Relaxed structures: Hf4NbC4N

In Hf4NbC4N, one Hf atom in 16 (next to 6 C) was replaced by V, Zr or Ta. All runs used one cell of 40 atoms, in which the atoms and the lattice relaxed.

Hf4NbC4N (R-3m), relaxed in r2SCAN:
{"group": "R-3m", "cell": {"a": 3.247, "c": 39.636}, "sites": [["C", "6c", 0, 0, 0.1006], ["C", "6c", 0, 0, 0.3012], ["Hf", "6c", 0, 0, 0.2012], ["Hf", "6c", 0, 0, 0.3987], ["N", "3b", 0, 0, 0.5], ["Nb", "3a", 0, 0, 0]]}

Hf4NbC4N (R-3m), relaxed in PBEsol:
{"group": "R-3m", "cell": {"a": 3.225, "c": 39.375}, "sites": [["C", "6c", 0, 0, 0.1004], ["C", "6c", 0, 0, 0.3013], ["Hf", "6c", 0, 0, 0.201], ["Hf", "6c", 0, 0, 0.3989], ["N", "3b", 0, 0, 0.5], ["Nb", "3a", 0, 0, 0]]}

V substituting for Hf (next to 6 C) in Hf4NbC4N (R-3m), 1 in 16, relaxed in r2SCAN:
{"group": "R3m", "cell": {"a": 6.467, "c": 39.442}, "sites": [["C", "3a", 0, 0, 0.1001], ["C", "3a", 0, 0, 0.3017], ["C", "3a", 0, 0, 0.6992], ["C", "3a", 0, 0, 0.8995], ["C", "9b", 0.0001, 0.5001, 0.8995], ["C", "9b", 0.0038, 0.5019, 0.0997], ["C", "9b", 0.1672, 0.3345, 0.6351], ["C", "9b", 0.1713, 0.3427, 0.0333], ["Hf", "3a", 0, 0, 0.2008], ["Hf", "3a", 0, 0, 0.6016], ["Hf", "3a", 0, 0, 0.798], ["Hf", "9b", 0.0002, 0.5001, 0.6014], ["Hf", "9b", 0.0009, 0.5005, 0.3989], ["Hf", "9b", 0.1667, 0.3334, 0.5342], ["Hf", "9b", 0.1679, 0.3359, 0.1313], ["N", "3a", 0, 0, 0.4994], ["N", "9b", 0.0008, 0.5004, 0.4996], ["Nb", "3a", 0, 0, 0.0011], ["Nb", "9b", 0.0038, 0.5019, 0.0009], ["V", "3a", 0, 0, 0.3975]]}

V substituting for Hf (next to 6 C) in Hf4NbC4N (R-3m), 1 in 16, relaxed in PBEsol:
{"group": "R3m", "cell": {"a": 6.422, "c": 39.18}, "sites": [["C", "3a", 0, 0, 0.1003], ["C", "3a", 0, 0, 0.301], ["C", "3a", 0, 0, 0.6982], ["C", "3a", 0, 0, 0.9001], ["C", "9b", 0.0012, 0.5006, 0.6981], ["C", "9b", 0.0097, 0.5048, 0.3001], ["C", "9b", 0.1667, 0.3335, 0.4337], ["C", "9b", 0.1696, 0.3392, 0.2341], ["Hf", "3a", 0, 0, 0.202], ["Hf", "3a", 0, 0, 0.3986], ["Hf", "3a", 0, 0, 0.7994], ["Hf", "9b", 0.0001, 0.5, 0.7993], ["Hf", "9b", 0.0021, 0.501, 0.2017], ["Hf", "9b", 0.1667, 0.3335, 0.732], ["Hf", "9b", 0.1669, 0.3339, 0.9344], ["N", "3a", 0, 0, 0.5006], ["N", "9b", 0.1671, 0.3342, 0.8338], ["Nb", "3a", 0, 0, 0.9989], ["Nb", "9b", 0.1684, 0.3368, 0.3325], ["V", "3a", 0, 0, 0.6017]]}

Zr substituting for Hf (next to 6 C) in Hf4NbC4N (R-3m), 1 in 16, relaxed in r2SCAN:
{"group": "R3m", "cell": {"a": 6.498, "c": 39.671}, "sites": [["C", "3a", 0, 0, 0.1988], ["C", "3a", 0, 0, 0.3994], ["C", "3a", 0, 0, 0.6006], ["C", "3a", 0, 0, 0.8012], ["C", "9b", 0, 0.5, 0.6006], ["C", "9b", 0.0017, 0.5008, 0.3991], ["C", "9b", 0.1669, 0.3337, 0.5322], ["C", "9b", 0.1679, 0.3358, 0.1348], ["Hf", "3a", 0, 0, 0.2988], ["Hf", "3a", 0, 0, 0.701], ["Hf", "3a", 0, 0, 0.8988], ["Hf", "9b", 0, 0.5, 0.8987], ["Hf", "9b", 0.1667, 0.3333, 0.0344], ["Hf", "9b", 0.1667, 0.3334, 0.6321], ["Hf", "9b", 0.1667, 0.3334, 0.4346], ["N", "3a", 0, 0, 0], ["N", "9b", 0.0003, 0.5002, 0.9999], ["Nb", "3a", 0, 0, 0.5], ["Nb", "9b", 0.0002, 0.5001, 0.5001], ["Zr", "3a", 0, 0, 0.1014]]}

Zr substituting for Hf (next to 6 C) in Hf4NbC4N (R-3m), 1 in 16, relaxed in PBEsol:
{"group": "R3m", "cell": {"a": 6.453, "c": 39.406}, "sites": [["C", "3a", 0, 0, 0.1004], ["C", "3a", 0, 0, 0.3013], ["C", "3a", 0, 0, 0.6987], ["C", "3a", 0, 0, 0.8996], ["C", "9b", 0, 0.5, 0.1004], ["C", "9b", 0.0015, 0.5008, 0.8994], ["C", "9b", 0.1668, 0.3336, 0.0321], ["C", "9b", 0.1677, 0.3354, 0.6349], ["Hf", "3a", 0, 0, 0.2007], ["Hf", "3a", 0, 0, 0.3989], ["Hf", "3a", 0, 0, 0.799], ["Hf", "9b", 0, 0.5, 0.3989], ["Hf", "9b", 0.1667, 0.3334, 0.5342], ["Hf", "9b", 0.1667, 0.3334, 0.1323], ["Hf", "9b", 0.1667, 0.3334, 0.9345], ["N", "3a", 0, 0, 0.5], ["N", "9b", 0.0003, 0.5001, 0.4999], ["Nb", "3a", 0, 0, 0.0001], ["Nb", "9b", 0.0002, 0.5001, 0.0001], ["Zr", "3a", 0, 0, 0.6012]]}

Ta substituting for Hf (next to 6 C) in Hf4NbC4N (R-3m), 1 in 16, relaxed in r2SCAN:
{"group": "R3m", "cell": {"a": 6.48, "c": 39.549}, "sites": [["C", "3a", 0, 0, 0.1004], ["C", "3a", 0, 0, 0.3014], ["C", "3a", 0, 0, 0.6989], ["C", "3a", 0, 0, 0.8994], ["C", "9b", 0.0001, 0.5, 0.8994], ["C", "9b", 0.004, 0.502, 0.0998], ["C", "9b", 0.1668, 0.3337, 0.6348], ["C", "9b", 0.1693, 0.3385, 0.0328], ["Hf", "3a", 0, 0, 0.201], ["Hf", "3a", 0, 0, 0.6013], ["Hf", "3a", 0, 0, 0.7983], ["Hf", "9b", 0.0002, 0.5001, 0.6013], ["Hf", "9b", 0.0004, 0.5002, 0.3988], ["Hf", "9b", 0.1668, 0.3335, 0.5344], ["Hf", "9b", 0.1668, 0.3336, 0.132], ["N", "3a", 0, 0, 0.4997], ["N", "9b", 0.0006, 0.5003, 0.4997], ["Nb", "3a", 0, 0, 0.0007], ["Nb", "9b", 0.001, 0.5005, 0.0003], ["Ta", "3a", 0, 0, 0.3986]]}

Ta substituting for Hf (next to 6 C) in Hf4NbC4N (R-3m), 1 in 16, relaxed in PBEsol:
{"group": "R3m", "cell": {"a": 6.436, "c": 39.296}, "sites": [["C", "3a", 0, 0, 0.1988], ["C", "3a", 0, 0, 0.3996], ["C", "3a", 0, 0, 0.6002], ["C", "3a", 0, 0, 0.8016], ["C", "9b", 0.0001, 0.5, 0.3996], ["C", "9b", 0.0043, 0.5021, 0.5996], ["C", "9b", 0.1669, 0.3337, 0.1349], ["C", "9b", 0.1691, 0.3383, 0.5326], ["Hf", "3a", 0, 0, 0.1012], ["Hf", "3a", 0, 0, 0.2985], ["Hf", "3a", 0, 0, 0.7008], ["Hf", "9b", 0.0002, 0.5001, 0.1012], ["Hf", "9b", 0.0002, 0.5001, 0.8989], ["Hf", "9b", 0.1668, 0.3335, 0.0342], ["Hf", "9b", 0.1668, 0.3335, 0.6323], ["N", "3a", 0, 0, 0.9997], ["N", "9b", 0.0005, 0.5003, 0.9997], ["Nb", "3a", 0, 0, 0.5007], ["Nb", "9b", 0.0009, 0.5004, 0.5003], ["Ta", "3a", 0, 0, 0.8989]]}
